Relaxed structures: TiSe2

Biaxial strain was applied to a sheet of TiSe2 in its plane. Positive strain is tensile. Only the atoms relaxed in the strained cells.

A sheet of TiSe2, -2% biaxial strain in its plane, relaxed in PBE (GPAW):
3
Lattice="3.4662 0 0 -1.7331 3.0018 0 0 0 16.1089" pbc="T T F"
Se 1.733 1.001 6.47
Ti 0 0 8.054
Se 0 2.001 9.639

A sheet of TiSe2, -1% biaxial strain in its plane, relaxed in PBE (GPAW):
3
Lattice="3.5015 0 0 -1.7508 3.0324 0 0 0 16.1089" pbc="T T F"
Se 1.751 1.011 6.486
Ti 0 0 8.054
Se 0 2.022 9.623

A sheet of TiSe2, +2% biaxial strain in its plane, relaxed in PBE (GPAW):
3
Lattice="3.6077 0 0 -1.8038 3.1243 0 0 0 16.1089" pbc="T T F"
Se 1.804 1.041 6.533
Ti 0 0 8.054
Se 0 2.083 9.576
